Relaxed structures from a DFT study of C on O's site in Y2O3 (Ia-3)

They can include metastable forms and reference structures, such as a clean host or a free molecule. Learned potentials proposed many of the starting structures, and made any amorphous part.

A periodic cell (CO95Y64, charge +2, atomic moments summing to 1.3 μB), relaxed in r2SCAN:
160
Lattice="-10.6087 -10.6087 0 -10.6087 0 -10.6087 0 -10.6087 -10.6087" pbc="T T T"
Y -15.921 -15.918 -21.21
O -12.092 -11.986 -20.189
O -14.87 -14.419 -19.846
O -17.281 -16.96 -19.744
Y -13.603 -15.912 -18.557
Y -12.952 -10.622 -18.621
Y -15.913 -13.259 -18.229
Y -10.606 -7.961 -18.249
O -17.286 -14.864 -17.415
O -14.543 -11.654 -17.415
O -9.22 -9.565 -17.384
O -16.942 -19.712 -17.31
O -14.876 -17.402 -17.294
O -11.671 -12.106 -17.308
O -19.683 -17.246 -17.047
O -14.419 -14.532 -16.96
O -12.154 -9.261 -17.049
Y -10.679 -10.656 -16.012
Y -7.892 -8.215 -16.025
Y -13.27 -18.223 -15.91
Y -15.902 -15.897 -15.914
Y -10.614 -15.901 -15.908
Y -18.541 -13.596 -15.913
Y -13.284 -12.922 -15.914
Y -15.923 -10.621 -15.913
Y -5.321 -10.615 -15.918
C -10.336 -8.27 -14.967
O -14.468 -19.842 -14.872
O -17.405 -17.27 -14.889
O -12.103 -14.521 -14.867
O -9.121 -11.864 -14.864
O -14.417 -9.247 -14.884
O -11.227 -7.28 -14.748
O -11.655 -17.398 -14.542
O -16.96 -14.416 -14.529
O -14.869 -12.104 -14.53
O -6.829 -9.517 -14.454
O -14.544 -16.961 -14.414
O -19.844 -14.898 -14.443
O -9.224 -14.819 -14.417
O -11.986 -11.631 -14.442
Y -15.932 -18.556 -13.611
Y -10.623 -13.246 -13.602
Y -18.223 -15.908 -13.261
Y -12.921 -15.91 -13.265
Y -13.603 -10.616 -13.26
Y -3.003 -10.61 -13.268
Y -8.231 -10.69 -13.184
Y -12.981 -5.227 -13.19
Y -10.609 -18.565 -12.934
Y -15.913 -13.261 -12.913
Y -5.302 -13.262 -12.92
Y -10.611 -7.955 -12.598
O -11.994 -20.172 -12.125
O -9.225 -16.956 -12.124
O -14.537 -14.869 -12.1
O -17.29 -11.652 -12.1
O -6.675 -11.665 -12.106
O -11.654 -14.405 -11.993
O -20.172 -12.115 -11.995
O -9.548 -12.116 -11.968
O -11.991 -9.592 -12.038
O -14.864 -9.122 -11.989
O -4.281 -9.118 -12.001
O -6.354 -6.79 -11.99
O -9.231 -6.316 -12.04
O -11.668 -3.798 -11.971
O -12.102 -17.286 -11.665
O -17.412 -14.535 -11.653
O -6.788 -14.536 -11.652
O -14.414 -11.988 -11.653
O -3.819 -11.985 -11.653
O -9.091 -9.245 -11.694
O -12.131 -6.664 -11.685
Y -7.954 -18.231 -10.633
Y -15.908 -15.903 -10.613
Y -10.61 -15.919 -10.628
Y -13.266 -13.61 -10.613
Y -18.561 -12.912 -10.613
Y -7.95 -12.944 -10.58
Y -10.619 -10.662 -10.563
Y -15.918 -10.618 -10.614
Y -5.295 -10.603 -10.6
Y -13.299 -8.327 -10.573
Y -2.654 -8.289 -10.633
Y -7.92 -7.585 -10.576
Y -10.6 -5.25 -10.561
Y -13.266 -2.969 -10.583
O -9.126 -14.533 -9.579
O -12.106 -11.995 -9.553
O -17.402 -9.231 -9.572
O -6.808 -9.231 -9.573
O -14.41 -6.68 -9.571
O -3.814 -6.681 -9.569
O -9.113 -3.917 -9.551
O -9.562 -17.412 -9.258
O -1.046 -9.109 -9.259
O -14.868 -14.423 -9.227
O -16.954 -12.103 -9.231
O -6.347 -12.101 -9.235
O -11.641 -9.119 -9.227
O -9.575 -6.794 -9.227
O -11.985 -14.884 -9.115
O -9.231 -11.667 -9.101
O -14.532 -9.572 -9.109
O -3.938 -9.559 -9.137
O -6.686 -6.34 -9.11
O -11.986 -4.242 -9.1
O -9.231 -1.03 -9.12
Y -10.622 -13.267 -8.304
Y -15.905 -7.952 -8.314
Y -5.313 -7.96 -8.315
Y -10.596 -2.64 -8.303
Y -8.267 -15.895 -8.014
Y -18.217 -10.613 -7.974
Y -2.994 -5.303 -7.971
Y -12.921 -10.614 -7.933
Y -7.614 -10.607 -7.948
Y -8.297 -5.297 -7.933
Y -10.609 -7.956 -7.596
Y -5.304 -2.653 -7.615
O -14.54 -11.655 -6.775
O -9.229 -9.566 -6.79
O -1.379 -6.363 -6.762
O -11.989 -6.345 -6.79
O -6.679 -4.257 -6.775
O -9.553 -14.406 -6.697
O -11.662 -12.124 -6.673
O -6.342 -9.117 -6.685
O -4.274 -6.81 -6.697
O -9.557 -3.785 -6.672
O -3.805 -3.934 -6.354
O -6.802 -1.372 -6.355
O -6.798 -11.986 -6.35
O -12.107 -9.239 -6.333
O -9.111 -6.672 -6.334
Y -10.54 -15.852 -5.406
Y -2.725 -7.685 -5.413
Y -13.266 -12.936 -5.301
Y -10.604 -10.619 -5.3
Y -7.949 -8.297 -5.301
Y -5.292 -5.294 -5.306
Y -7.954 -2.973 -5.302
O -9.115 -12.001 -4.258
O -6.754 -6.678 -4.262
O -1.488 -4.039 -4.259
O -9.562 -9.123 -3.933
O -6.335 -3.806 -3.93
O -4.276 -1.495 -3.93
O -11.994 -11.698 -3.808
O -6.674 -9.559 -3.805
O -3.79 -6.391 -3.842
Y -10.596 -13.272 -2.994
Y -5.288 -7.964 -3
Y -8.296 -10.61 -2.657
Y -7.607 -5.3 -2.659
O -3.929 -4.251 -1.5
O -6.329 -6.793 -1.392
O -9.115 -9.234 -1.057
Y -10.608 -10.602 -0.021

A periodic cell (CO95Y64, charge +4), relaxed in r2SCAN:
160
Lattice="-10.6087 -10.6087 0 -10.6087 0 -10.6087 0 -10.6087 -10.6087" pbc="T T T"
O -12.124 -11.989 -20.148
O -14.883 -14.425 -19.853
O -17.296 -16.949 -19.733
Y -13.617 -15.904 -18.57
Y -12.96 -10.6 -18.595
Y -15.954 -13.264 -18.257
Y -10.621 -7.934 -18.224
O -17.298 -14.866 -17.41
O -14.562 -11.666 -17.422
O -16.896 -19.723 -17.334
O -14.899 -17.383 -17.297
O -9.176 -9.519 -17.269
O -11.692 -12.147 -17.242
O -19.722 -17.276 -16.967
O -14.428 -14.533 -16.975
O -12.059 -9.288 -16.929
Y -18.354 -18.777 -16.099
Y -10.547 -10.723 -16.134
Y -13.367 -12.989 -15.988
Y -13.289 -18.222 -15.921
Y -15.916 -15.883 -15.906
Y -18.587 -13.588 -15.92
O -14.49 -19.831 -14.872
O -17.394 -17.242 -14.878
O -9.157 -11.953 -14.856
O -14.465 -9.25 -14.888
O -12.084 -14.399 -14.831
O -11.559 -6.849 -14.568
O -11.681 -17.367 -14.55
O -16.966 -14.391 -14.537
O -14.857 -12.132 -14.547
O -6.89 -9.484 -14.483
O -14.552 -16.946 -14.416
O -19.855 -14.869 -14.432
O -9.223 -14.887 -14.421
O -11.858 -11.333 -14.13
C -11.282 -10.243 -13.662
Y -15.93 -18.541 -13.594
Y -10.514 -13.393 -13.539
Y -18.215 -15.861 -13.267
Y -12.935 -15.907 -13.255
Y -3.01 -10.603 -13.268
Y -12.931 -5.293 -13.285
Y -8.224 -10.719 -13.2
Y -13.957 -10.636 -13.247
Y -10.629 -18.558 -12.931
Y -15.964 -13.296 -12.884
Y -5.282 -13.292 -12.937
Y -10.564 -7.754 -12.877
O -11.83 -9.812 -12.554
O -12.01 -20.165 -12.103
O -9.244 -16.949 -12.104
O -14.544 -14.859 -12.095
O -6.671 -11.682 -12.113
O -17.301 -11.63 -12.096
O -9.222 -6.283 -12.095
O -11.646 -14.429 -11.974
O -20.198 -12.101 -11.974
O -9.551 -12.115 -11.964
O -14.84 -9.097 -11.977
O -4.296 -9.115 -11.993
O -6.369 -6.773 -11.997
O -11.668 -3.846 -11.991
O -9.147 -9.203 -11.819
O -12.127 -17.284 -11.663
O -6.795 -14.546 -11.665
O -3.815 -11.994 -11.666
O -12.067 -6.785 -11.691
O -17.427 -14.515 -11.638
O -14.486 -11.99 -11.616
Y -7.982 -18.224 -10.619
Y -10.63 -15.941 -10.595
Y -5.327 -15.902 -10.623
Y -13.272 -13.612 -10.599
Y -7.931 -12.971 -10.584
Y -18.596 -12.904 -10.606
Y -15.974 -10.614 -10.556
Y -5.293 -10.614 -10.605
Y -0.027 -10.591 -10.614
Y -2.671 -8.29 -10.62
Y -7.939 -7.6 -10.611
Y -10.608 -5.266 -10.576
Y -5.311 -5.3 -10.598
Y -13.273 -2.993 -10.616
Y -10.504 -10.656 -10.511
Y -13.35 -8.235 -10.537
O -9.13 -14.539 -9.572
O -12.076 -11.962 -9.617
O -6.832 -9.242 -9.602
O -14.414 -6.667 -9.573
O -3.832 -6.681 -9.568
O -9.139 -3.914 -9.557
O -17.431 -9.225 -9.55
O -11.66 -9.107 -9.36
O -9.576 -6.803 -9.254
O -9.572 -17.414 -9.222
O -14.881 -14.413 -9.229
O -16.987 -12.092 -9.215
O -6.364 -12.106 -9.244
O -1.067 -9.109 -9.211
O -12.004 -14.865 -9.11
O -9.227 -11.663 -9.114
O -3.95 -9.564 -9.116
O -14.547 -9.541 -9.122
O -6.704 -6.349 -9.126
O -12.001 -4.267 -9.119
O -9.265 -1.016 -9.066
Y -10.632 -13.283 -8.296
Y -15.919 -7.928 -8.322
Y -5.322 -7.946 -8.309
Y -10.623 -2.67 -8.314
Y -8.303 -15.893 -7.976
Y -18.22 -10.626 -7.967
Y -12.938 -10.619 -7.967
Y -7.623 -10.594 -7.958
Y -8.308 -5.308 -7.955
Y -3.01 -5.311 -7.959
Y -10.625 -7.948 -7.633
Y -5.313 -2.667 -7.614
O -14.562 -11.641 -6.808
O -9.259 -9.557 -6.827
O -1.386 -6.375 -6.801
O -12.011 -6.338 -6.807
O -6.697 -4.266 -6.796
O -9.573 -14.411 -6.696
O -11.681 -12.1 -6.708
O -6.375 -9.113 -6.701
O -4.259 -6.823 -6.686
O -9.577 -3.792 -6.677
O -6.821 -11.985 -6.371
O -12.134 -9.222 -6.399
O -9.155 -6.675 -6.359
O -3.825 -3.928 -6.355
O -6.826 -1.371 -6.34
Y -5.364 -10.599 -5.363
Y -10.615 -15.876 -5.338
Y -13.273 -12.917 -5.316
Y -10.63 -10.607 -5.316
Y -7.988 -8.297 -5.314
Y -2.656 -7.639 -5.32
Y -10.632 -5.303 -5.329
Y -5.301 -5.312 -5.322
Y -7.94 -3.014 -5.319
Y -5.308 -0.028 -5.307
O -9.142 -11.982 -4.266
O -6.802 -6.689 -4.276
O -1.516 -3.944 -4.266
O -9.59 -9.108 -3.943
O -6.351 -3.824 -3.934
O -4.286 -1.489 -3.938
O -12.009 -11.654 -3.825
O -6.693 -9.568 -3.823
O -3.898 -6.371 -3.831
Y -10.624 -13.254 -2.998
Y -5.341 -7.921 -3.029
Y -8.325 -10.601 -2.66
Y -7.608 -5.328 -2.655
O -3.921 -4.288 -1.507
O -6.349 -6.811 -1.382
O -9.141 -9.226 -1.049

A periodic cell (CO95Y64, charge -1, atomic moments summing to 0.7 μB), relaxed in r2SCAN:
160
Lattice="-10.6087 -10.6087 0 -10.6087 0 -10.6087 0 -10.6087 -10.6087" pbc="T T T"
O -12.093 -11.977 -20.187
O -14.874 -14.413 -19.836
O -17.295 -16.957 -19.721
Y -13.606 -15.909 -18.563
Y -12.914 -10.607 -18.565
Y -15.915 -13.251 -18.223
Y -10.596 -7.96 -18.221
O -9.214 -9.558 -17.491
O -17.285 -14.862 -17.407
O -14.543 -11.642 -17.407
O -16.891 -19.777 -17.325
O -14.867 -17.403 -17.288
O -11.682 -12.134 -17.319
O -19.703 -17.272 -16.994
O -14.417 -14.527 -16.965
O -12.107 -9.235 -16.979
Y -7.899 -8.267 -15.956
Y -13.253 -18.22 -15.912
Y -15.896 -15.901 -15.905
Y -18.562 -13.608 -15.909
Y -13.255 -12.914 -15.913
Y -15.908 -10.608 -15.905
Y -10.575 -10.616 -15.927
Y -10.58 -5.346 -15.875
O -14.389 -19.844 -14.871
O -17.345 -17.274 -14.879
O -12.101 -14.547 -14.875
O -9.114 -12.031 -14.875
O -14.418 -9.231 -14.861
C -9.582 -9.006 -14.557
O -11.637 -17.41 -14.535
O -16.952 -14.417 -14.532
O -14.877 -12.101 -14.534
O -11.702 -6.748 -14.484
O -14.508 -16.952 -14.423
O -19.824 -14.869 -14.41
O -9.227 -14.888 -14.415
O -12.001 -11.686 -14.428
O -6.611 -9.577 -14.423
Y -15.898 -18.567 -13.611
Y -10.601 -13.248 -13.61
Y -18.221 -15.949 -13.265
Y -12.903 -15.914 -13.26
Y -13.578 -10.605 -13.262
Y -2.985 -10.61 -13.26
Y -8.322 -10.544 -13.309
Y -12.93 -5.282 -13.251
Y -10.601 -18.567 -12.916
Y -15.907 -13.267 -12.918
Y -5.316 -13.245 -12.914
Y -10.632 -7.912 -12.833
O -11.974 -20.178 -12.102
O -9.225 -16.959 -12.102
O -14.526 -14.876 -12.1
O -17.284 -11.659 -12.103
O -6.69 -11.637 -12.109
O -11.646 -14.421 -11.985
O -20.163 -12.102 -11.988
O -9.58 -12.089 -11.988
O -12.029 -9.562 -12.039
O -14.881 -9.116 -11.981
O -4.244 -9.112 -11.988
O -6.338 -6.812 -11.981
O -9.224 -6.287 -12.032
O -11.656 -3.784 -11.976
O -12.092 -17.294 -11.651
O -17.396 -14.548 -11.653
O -14.409 -11.992 -11.654
O -6.809 -14.526 -11.649
O -3.817 -11.975 -11.646
O -9.129 -9.213 -11.596
O -12.166 -6.62 -11.592
Y -7.951 -18.22 -10.608
Y -10.6 -15.909 -10.611
Y -5.311 -15.902 -10.604
Y -13.252 -13.61 -10.606
Y -18.558 -12.928 -10.612
Y -7.967 -12.891 -10.626
Y -21.204 -10.61 -10.604
Y -15.904 -10.614 -10.613
Y -10.613 -10.601 -10.613
Y -5.316 -10.593 -10.62
Y -13.271 -8.298 -10.591
Y -2.644 -8.304 -10.609
Y -7.962 -7.6 -10.597
Y -10.618 -5.285 -10.585
Y -5.295 -5.313 -10.61
Y -13.266 -2.98 -10.605
O -9.116 -14.521 -9.573
O -12.105 -11.995 -9.551
O -17.398 -9.233 -9.579
O -6.79 -9.221 -9.553
O -14.438 -6.673 -9.552
O -3.798 -6.687 -9.557
O -9.107 -3.925 -9.553
O -9.565 -17.401 -9.242
O -14.858 -14.431 -9.226
O -16.939 -12.121 -9.24
O -6.347 -12.092 -9.234
O -11.654 -9.109 -9.211
O -1.037 -9.113 -9.24
O -9.569 -6.788 -9.208
O -11.978 -14.877 -9.11
O -9.229 -11.648 -9.107
O -14.53 -9.572 -9.112
O -3.924 -9.566 -9.12
O -6.671 -6.342 -9.105
O -11.996 -4.238 -9.098
O -9.216 -1.054 -9.126
Y -10.6 -13.261 -8.293
Y -15.905 -7.96 -8.304
Y -5.294 -7.958 -8.293
Y -10.603 -2.646 -8.299
Y -8.3 -15.899 -7.963
Y -18.2 -10.619 -7.961
Y -7.61 -10.604 -7.956
Y -12.907 -10.608 -7.95
Y -8.298 -5.306 -7.948
Y -2.978 -5.316 -7.943
Y -10.605 -7.957 -7.605
Y -5.294 -2.663 -7.606
O -14.514 -11.674 -6.803
O -9.223 -9.565 -6.791
O -11.984 -6.345 -6.798
O -1.365 -6.347 -6.771
O -6.67 -4.275 -6.795
O -9.565 -14.42 -6.671
O -11.639 -12.099 -6.676
O -6.342 -9.112 -6.676
O -4.244 -6.808 -6.671
O -9.557 -3.812 -6.68
O -6.798 -11.983 -6.346
O -12.093 -9.231 -6.337
O -9.108 -6.684 -6.337
O -3.799 -3.937 -6.342
O -6.785 -1.398 -6.347
Y -13.245 -12.925 -5.3
Y -15.897 -10.62 -5.306
Y -10.602 -10.609 -5.3
Y -7.952 -8.303 -5.298
Y -2.622 -7.622 -5.276
Y -10.601 -5.302 -5.302
Y -5.294 -5.313 -5.298
Y -7.948 -3.004 -5.297
O -9.105 -11.986 -4.259
O -6.795 -6.687 -4.258
O -1.473 -3.917 -4.258
O -9.559 -9.119 -3.921
O -6.339 -3.818 -3.92
O -4.24 -1.506 -3.921
O -11.973 -11.65 -3.806
O -6.681 -9.567 -3.806
O -3.939 -6.345 -3.795
Y -10.599 -13.265 -2.995
Y -5.301 -7.96 -2.989
Y -7.608 -5.306 -2.651
Y -8.294 -10.612 -2.647
O -3.943 -4.239 -1.483
O -6.342 -6.791 -1.374
O -9.106 -9.23 -1.043

A periodic cell (CO95Y64, charge +1, atomic moments summing to 0.6 μB), relaxed in r2SCAN:
160
Lattice="-10.6087 -10.6087 0 -10.6087 0 -10.6087 0 -10.6087 -10.6087" pbc="T T T"
O -12.073 -12.009 -20.226
O -14.867 -14.421 -19.859
O -17.28 -16.953 -19.758
Y -12.98 -10.655 -18.665
Y -13.606 -15.911 -18.561
Y -15.919 -13.266 -18.238
Y -10.627 -7.968 -18.205
O -17.287 -14.862 -17.418
O -14.56 -11.669 -17.428
O -9.243 -9.582 -17.374
O -16.987 -19.689 -17.286
O -14.877 -17.402 -17.291
O -11.673 -12.078 -17.3
O -12.291 -9.288 -17.16
O -19.639 -17.225 -17.072
O -14.424 -14.535 -16.964
Y -10.756 -10.522 -15.971
Y -7.982 -8.216 -15.972
Y -13.272 -18.216 -15.91
Y -15.914 -15.902 -15.917
Y -10.616 -15.894 -15.909
Y -18.546 -13.598 -15.919
Y -13.283 -12.911 -15.925
Y -5.334 -10.597 -15.918
C -10.559 -8.152 -15.074
O -14.467 -19.835 -14.876
O -17.419 -17.273 -14.882
O -12.109 -14.515 -14.875
O -9.155 -11.844 -14.875
O -14.41 -9.243 -14.871
O -11.401 -7.074 -14.584
O -11.657 -17.392 -14.542
O -16.959 -14.415 -14.53
O -14.877 -12.099 -14.532
O -14.549 -16.956 -14.416
O -19.834 -14.891 -14.437
O -9.232 -14.81 -14.415
O -12.016 -11.625 -14.434
O -6.817 -9.522 -14.441
Y -15.941 -18.555 -13.615
Y -10.635 -13.225 -13.616
Y -18.222 -15.907 -13.254
Y -12.925 -15.9 -13.269
Y -3.008 -10.609 -13.272
Y -8.244 -10.689 -13.199
Y -13.612 -10.608 -13.248
Y -12.931 -5.284 -13.228
Y -10.611 -18.561 -12.936
Y -15.916 -13.256 -12.913
Y -5.29 -13.276 -12.927
Y -10.6 -7.95 -12.658
O -11.994 -20.169 -12.137
O -9.233 -16.95 -12.125
O -14.54 -14.865 -12.098
O -6.678 -11.678 -12.119
O -17.291 -11.646 -12.097
O -11.662 -14.399 -11.997
O -20.166 -12.114 -12.003
O -9.557 -12.116 -11.971
O -11.994 -9.591 -12.034
O -14.873 -9.112 -11.977
O -4.282 -9.12 -12.012
O -6.346 -6.788 -11.983
O -9.217 -6.313 -12.031
O -11.648 -3.818 -11.986
O -12.11 -17.282 -11.673
O -6.782 -14.54 -11.654
O -3.816 -11.992 -11.656
O -9.081 -9.252 -11.69
O -17.409 -14.53 -11.647
O -14.425 -11.985 -11.643
O -12.132 -6.662 -11.642
Y -7.966 -18.226 -10.628
Y -15.907 -15.901 -10.604
Y -10.621 -15.921 -10.624
Y -13.269 -13.606 -10.608
Y -18.564 -12.909 -10.607
Y -7.955 -12.944 -10.592
Y -15.926 -10.61 -10.602
Y -10.618 -10.648 -10.567
Y -5.308 -10.603 -10.619
Y -13.289 -8.32 -10.57
Y -2.651 -8.291 -10.635
Y -7.923 -7.588 -10.575
Y -15.906 -5.321 -10.621
Y -10.6 -5.264 -10.559
Y -13.253 -2.995 -10.611
O -9.138 -14.528 -9.591
O -12.109 -11.99 -9.551
O -17.416 -9.227 -9.562
O -6.805 -9.231 -9.57
O -14.42 -6.685 -9.56
O -3.807 -6.679 -9.566
O -9.111 -3.912 -9.542
O -9.577 -17.415 -9.254
O -1.04 -9.111 -9.281
O -14.871 -14.419 -9.221
O -16.96 -12.097 -9.223
O -6.353 -12.102 -9.243
O -3.952 -9.562 -9.167
O -11.645 -9.121 -9.214
O -9.566 -6.795 -9.215
O -11.992 -14.878 -9.117
O -9.232 -11.667 -9.102
O -14.545 -9.567 -9.096
O -6.677 -6.341 -9.101
O -11.984 -4.242 -9.096
O -9.231 -1.025 -9.124
Y -10.624 -13.27 -8.299
Y -5.295 -7.96 -8.305
Y -15.925 -7.949 -8.3
Y -10.6 -2.625 -8.291
Y -8.269 -15.89 -8.023
Y -18.235 -10.603 -7.956
Y -7.614 -10.609 -7.953
Y -2.994 -5.304 -7.957
Y -12.927 -10.609 -7.931
Y -8.295 -5.293 -7.929
Y -10.61 -7.953 -7.593
Y -5.309 -2.648 -7.608
O -14.547 -11.648 -6.775
O -9.23 -9.566 -6.793
O -11.99 -6.342 -6.79
O -1.368 -6.344 -6.769
O -6.684 -4.248 -6.772
O -9.558 -14.407 -6.693
O -11.666 -12.115 -6.675
O -6.344 -9.114 -6.688
O -4.251 -6.811 -6.684
O -9.561 -3.788 -6.67
O -6.8 -11.984 -6.353
O -12.107 -9.234 -6.328
O -9.115 -6.671 -6.328
O -3.811 -3.927 -6.349
O -6.805 -1.364 -6.349
Y -10.53 -15.894 -5.381
Y -2.649 -7.687 -5.378
Y -13.266 -12.933 -5.3
Y -10.607 -10.618 -5.301
Y -5.302 -10.613 -5.312
Y -7.95 -8.299 -5.303
Y -5.288 -5.303 -5.304
Y -7.971 -2.955 -5.3
O -9.116 -11.998 -4.265
O -6.769 -6.678 -4.265
O -1.475 -4.015 -4.274
O -9.565 -9.12 -3.936
O -6.347 -3.802 -3.932
O -4.28 -1.487 -3.933
O -11.995 -11.689 -3.809
O -6.674 -9.561 -3.814
O -3.831 -6.382 -3.833
Y -10.598 -13.277 -3.002
Y -5.287 -7.959 -3.005
Y -8.295 -10.611 -2.661
Y -7.613 -5.297 -2.662
O -3.904 -4.276 -1.526
O -6.342 -6.795 -1.398
O -9.112 -9.23 -1.067
Y -10.605 -10.599 -0.025

A periodic cell (CO95Y64, charge +3, atomic moments summing to 0.6 μB), relaxed in r2SCAN:
160
Lattice="-10.6087 -10.6087 0 -10.6087 0 -10.6087 0 -10.6087 -10.6087" pbc="T T T"
O -12.121 -11.992 -20.147
O -14.883 -14.432 -19.846
O -17.288 -16.955 -19.727
Y -13.612 -15.91 -18.568
Y -12.958 -10.601 -18.589
Y -15.944 -13.262 -18.246
Y -10.622 -7.94 -18.217
O -17.293 -14.867 -17.406
O -14.556 -11.667 -17.413
O -16.903 -19.722 -17.324
O -14.901 -17.385 -17.296
O -11.683 -12.134 -17.232
O -9.191 -9.525 -17.248
O -19.719 -17.279 -16.962
O -14.416 -14.528 -16.965
O -12.08 -9.273 -16.951
Y -18.37 -18.793 -16.08
Y -10.593 -10.692 -16.054
Y -13.344 -12.975 -15.966
Y -13.293 -18.226 -15.918
Y -15.911 -15.882 -15.9
Y -10.631 -15.913 -15.925
Y -18.58 -13.59 -15.917
O -14.499 -19.837 -14.868
O -17.397 -17.245 -14.878
O -9.133 -11.984 -14.881
O -14.461 -9.242 -14.89
O -12.093 -14.43 -14.836
O -11.563 -6.837 -14.555
O -11.683 -17.382 -14.544
O -16.963 -14.391 -14.53
O -14.843 -12.125 -14.539
O -6.905 -9.494 -14.465
O -14.554 -16.955 -14.41
O -19.852 -14.862 -14.426
O -9.231 -14.888 -14.415
O -11.837 -11.378 -14.137
Y -15.943 -18.547 -13.59
C -11.1 -10.307 -13.558
Y -10.54 -13.351 -13.545
Y -18.225 -15.872 -13.262
Y -12.934 -15.909 -13.251
Y -13.853 -10.621 -13.259
Y -3.014 -10.605 -13.262
Y -12.927 -5.294 -13.279
Y -8.307 -10.72 -13.198
Y -10.627 -18.559 -12.924
Y -15.949 -13.282 -12.886
Y -5.295 -13.283 -12.927
Y -10.597 -7.82 -12.876
O -11.832 -9.8 -12.456
O -12.01 -20.169 -12.101
O -9.241 -16.954 -12.098
O -14.548 -14.864 -12.094
O -6.686 -11.674 -12.114
O -17.306 -11.637 -12.092
O -9.233 -6.31 -12.106
O -11.654 -14.433 -11.976
O -20.199 -12.102 -11.974
O -14.834 -9.104 -11.981
O -4.291 -9.111 -11.992
O -6.365 -6.771 -11.993
O -11.666 -3.841 -11.986
O -9.514 -12.196 -11.921
O -12.121 -17.287 -11.657
O -6.784 -14.557 -11.656
O -3.817 -11.992 -11.659
O -9.123 -9.206 -11.745
O -12.078 -6.776 -11.684
O -17.426 -14.518 -11.64
O -14.474 -11.985 -11.627
Y -7.976 -18.227 -10.612
Y -10.626 -15.933 -10.594
Y -13.269 -13.608 -10.605
Y -7.918 -12.979 -10.568
Y -18.594 -12.906 -10.606
Y -10.529 -10.669 -10.554
Y -15.96 -10.615 -10.574
Y -5.308 -10.608 -10.611
Y -0.026 -10.597 -10.61
Y -13.322 -8.268 -10.551
Y -2.669 -8.29 -10.615
Y -7.945 -7.603 -10.611
Y -10.606 -5.279 -10.585
Y -5.313 -5.299 -10.595
Y -13.274 -2.997 -10.61
O -9.124 -14.55 -9.558
O -12.084 -11.977 -9.6
O -6.821 -9.232 -9.584
O -14.399 -6.689 -9.576
O -3.828 -6.679 -9.565
O -9.139 -3.916 -9.558
O -17.428 -9.233 -9.544
O -11.65 -9.123 -9.336
O -9.569 -17.418 -9.219
O -14.876 -14.413 -9.229
O -16.985 -12.092 -9.216
O -6.347 -12.095 -9.231
O -1.062 -9.11 -9.216
O -9.576 -6.799 -9.245
O -12.002 -14.868 -9.11
O -9.228 -11.662 -9.108
O -14.543 -9.553 -9.124
O -3.945 -9.565 -9.119
O -6.697 -6.349 -9.117
O -11.996 -4.268 -9.117
O -9.262 -1.019 -9.069
Y -10.624 -13.279 -8.296
Y -15.911 -7.939 -8.322
Y -5.316 -7.95 -8.302
Y -10.623 -2.667 -8.303
Y -8.298 -15.9 -7.969
Y -18.227 -10.631 -7.956
Y -12.933 -10.623 -7.966
Y -7.623 -10.596 -7.958
Y -8.309 -5.31 -7.952
Y -3.005 -5.311 -7.956
Y -10.626 -7.952 -7.629
Y -5.312 -2.667 -7.614
O -14.56 -11.642 -6.797
O -9.256 -9.557 -6.817
O -1.382 -6.368 -6.797
O -12.01 -6.345 -6.799
O -6.69 -4.271 -6.797
O -9.568 -14.413 -6.689
O -11.678 -12.104 -6.699
O -6.369 -9.113 -6.689
O -4.251 -6.82 -6.678
O -9.58 -3.806 -6.68
O -6.816 -11.982 -6.362
O -12.132 -9.228 -6.386
O -9.15 -6.679 -6.352
O -3.821 -3.928 -6.351
O -6.819 -1.381 -6.346
Y -10.61 -15.882 -5.327
Y -13.272 -12.918 -5.309
Y -10.627 -10.609 -5.314
Y -5.352 -10.6 -5.345
Y -7.987 -8.297 -5.309
Y -2.646 -7.638 -5.309
Y -5.3 -5.312 -5.315
Y -7.95 -3.02 -5.314
Y -5.322 -0.037 -5.296
O -9.139 -11.982 -4.262
O -6.799 -6.69 -4.269
O -1.512 -3.94 -4.263
O -9.589 -9.111 -3.935
O -6.35 -3.825 -3.929
O -4.286 -1.491 -3.932
O -12.01 -11.65 -3.82
O -6.692 -9.573 -3.815
O -3.899 -6.368 -3.826
Y -10.625 -13.254 -2.995
Y -5.332 -7.935 -3.022
Y -8.323 -10.602 -2.654
Y -7.61 -5.324 -2.652
O -3.919 -4.282 -1.503
O -6.348 -6.818 -1.38
O -9.139 -9.229 -1.043
Y -5.314 -5.307 -0.014
